Relaxed structures: GaAl5N6

One point defect at a time was put into GaAl5N6: Al vacancy (site 1 of 3); Al vacancy (site 3 of 3); Ga-on-Al antisite (site 3 of 3). The perfect cell has 48 atoms. Its lattice was held, and the atoms relaxed.

GaAl5N6 (R3), relaxed in PBE (VASP):
{"group": "R3", "cell": {"a": 5.442, "c": 15.182}, "sites": [["Al", "3a", 0, 0, 0.334], ["Al", "3a", 0, 0, 0.9994], ["Al", "9b", 0.0019, 0.3348, 0.8335], ["Ga", "3a", 0, 0, 0.6664], ["N", "3a", 0, 0, 0.2077], ["N", "3a", 0, 0, 0.5366], ["N", "3a", 0, 0, 0.8728], ["N", "9b", 0.0012, 0.3426, 0.7076]]}

A neutral Al vacancy (site 1 of 3) in GaAl5N6 (R3), 48-atom cell, spin-polarized, relaxed in PBE (VASP):
47
Lattice="-5.4423 -3.1421 5.0608 -5.4423 3.1421 -5.0608 0 -6.2842 -5.0608" pbc="T T T"
N -5.431 -3.14 -8.194
Al -6.346 -4.706 -7.597
Al -6.332 -1.561 -7.576
N -6.365 -4.758 -5.69
N -3.582 -3.137 -5.68
N -6.362 -1.531 -5.682
Al -8.158 -4.721 -5.076
Al -2.721 -4.708 -5.082
Al -8.14 -1.597 -5.057
Al -2.726 -1.576 -5.063
Al -5.44 0.001 -5.065
Al -5.444 -6.282 -5.048
Ga -5.422 -3.146 -5.05
N -2.614 -4.891 -3.214
N -8.17 -4.725 -3.158
N -2.613 -1.384 -3.194
N -5.448 0.013 -3.153
N -5.446 -6.296 -3.131
N -5.647 -3.141 -3.141
N -8.161 -1.573 -3.126
Al -9.07 -6.275 -2.531
Al -3.646 -6.286 -2.514
Al -6.363 -4.75 -2.522
Al -9.052 -3.152 -2.538
Al -6.348 -1.529 -2.511
Al -3.659 0.016 -2.522
N -6.365 -7.896 -0.635
N -3.583 -6.288 -0.613
N -6.38 -4.691 -0.63
N -9.093 -3.184 -0.633
N -6.312 -1.559 -0.612
N -0.853 -1.564 -0.612
N -9.101 0.039 -0.635
N -3.667 0.044 -0.628
N -3.652 -3.186 -0.402
Al -5.441 -9.418 0.006
Ga -5.443 -6.287 0.009
Al -5.479 -3.147 -0.02
Ga -8.177 -1.57 -0.001
Ga -2.718 -1.552 -0.019
N -5.447 -3.143 1.908
N -5.429 -6.284 1.974
N -8.17 -1.559 1.969
N -2.721 -1.569 1.974
Al -6.323 -4.719 2.549
Al -3.638 -3.143 2.508
Al -6.351 -1.585 2.521

A neutral Al vacancy (site 3 of 3) in GaAl5N6 (R3), 48-atom cell, spin-polarized, relaxed in PBE (VASP):
{"group": "R3", "cell": {"a": 10.885, "c": 15.182}, "sites": [["Al", "3a", 0, 0, 0.6654], ["Al", "9b", 0.0001, 0.8307, 0.1665], ["Al", "9b", 0.0002, 0.833, 0.4996], ["Al", "9b", 0.0008, 0.3334, 0.1668], ["Al", "9b", 0.1645, 0.3337, 0.0011], ["Al", "9b", 0.1651, 0.1643, 0.8317], ["Al", "9b", 0.1661, 0.8322, 0.3337], ["Ga", "3a", 0, 0, 0.3326], ["Ga", "9b", 0.1649, 0.3336, 0.6673], ["N", "3a", 0, 0, 0.1426], ["N", "3a", 0, 0, 0.4629], ["N", "3a", 0, 0, 0.7915], ["N", "9b", 0.0001, 0.4994, 0.1264], ["N", "9b", 0.0009, 0.4998, 0.4628], ["N", "9b", 0.0015, 0.3292, 0.2924], ["N", "9b", 0.0035, 0.8215, 0.9549], ["N", "9b", 0.1616, 0.6668, 0.9598], ["N", "9b", 0.1664, 0.1623, 0.6254], ["N", "9b", 0.1669, 0.3338, 0.1264]]}

A neutral Ga-on-Al antisite (site 3 of 3) in GaAl5N6 (R3), 48-atom cell, relaxed in PBE (VASP):
{"group": "R3", "cell": {"a": 10.885, "c": 15.182}, "sites": [["Al", "3a", 0, 0, 0.6659], ["Al", "9b", 0, 0.3341, 0.8332], ["Al", "9b", 0.0009, 0.8329, 0.1674], ["Al", "9b", 0.1664, 0.1661, 0.8324], ["Al", "9b", 0.1664, 0.3333, 0.3339], ["Al", "9b", 0.1666, 0.6674, 0.1665], ["Al", "9b", 0.1671, 0.8329, 0.9997], ["Ga", "3a", 0, 0, 0.0011], ["Ga", "3a", 0, 0, 0.3336], ["Ga", "9b", 0.001, 0.5004, 0.3333], ["N", "3a", 0, 0, 0.1313], ["N", "3a", 0, 0, 0.4633], ["N", "3a", 0, 0, 0.7923], ["N", "9b", 0.0001, 0.5001, 0.7925], ["N", "9b", 0.0003, 0.4999, 0.127], ["N", "9b", 0.0003, 0.3291, 0.2924], ["N", "9b", 0.0009, 0.8295, 0.2929], ["N", "9b", 0.0039, 0.8334, 0.9577], ["N", "9b", 0.1668, 0.3336, 0.7963], ["N", "9b", 0.1672, 0.162, 0.6257]]}
